Trigonal SnPbGe2 from first principles

This crystal was derived from SnSiGe2 (R3m; itself made from SiGe by substitution) by replacing Si by Pb.

We optimised the atoms and lattice with plane-wave PBE in Quantum ESPRESSO, keeping the symmetry. For comparison we relaxed it with the machine-learned potential MACE-MPA-0 and revPBE (VASP).

Computing times, on virtual CPUs of a shared server
Method | k-points | One run
PBE (Quantum ESPRESSO) | 10×10×10 | 2.2 min on 8 CPUs
revPBE (VASP) | 10×10×10 | not given
rSCAN (VASP) | 10×10×10 | not given
MACE-MPA-0 | n/a | under 1 s on 1 CPU
One run is the wall time to compute the 4-atom cell from scratch, at fixed geometry with those k-points, plus any analysis of its bands, orbitals and charges, which differs between methods.

The density of states is a broadened average over interpolated bands, and can be 20% or more from the value at the Fermi level itself.

Trigonal, R3m (No. 160, hexagonal axes), with a = 4.471 Å, c = 21.942 Å
Pb 3a (0, 0, 0.4998)
Ge 3a (0, 0, 0.3728), 3a (0, 0, 0.8773)
Sn 3a (0, 0, 0.0000)

Method | Formation energy (eV/atom) | Volume per atom (Å³) | Bulk modulus (GPa) | Density of states at E_F (states/eV per atom)
PBE | 0.147 | 31.65 | n/a | 0.13
MACE-MPA-0 | 0.144 | 30.32 | 37 | n/a
revPBE | 0.138 | 32.68 | n/a | 0.14

It has no band gap in PBE.

At 0 K, MACE-MPA-0 finds no imaginary vibration in a supercell of 16 atoms. In PBE it is unstable against its elements.